Relaxed structures: GdScO3

In GdScO3, every Sc atom was replaced by La or Lu. Each began in the structure of GdScO3, and the atoms and the lattice relaxed within its symmetry.

GdLuO3 (P3m1), held on the lattice of GdScO3, spin-polarized, relaxed in PBEsol (VASP):
{"group": "P3m1", "cell": {"a": 3.553, "c": 5.69}, "sites": [["Gd", "1c", "2/3", "1/3", 0.2375], ["Lu", "1a", 0, 0, 0.7462], ["O", "1a", 0, 0, 0.3654], ["O", "1b", "1/3", "2/3", 0.9945], ["O", "1c", "2/3", "1/3", 0.6563]]}
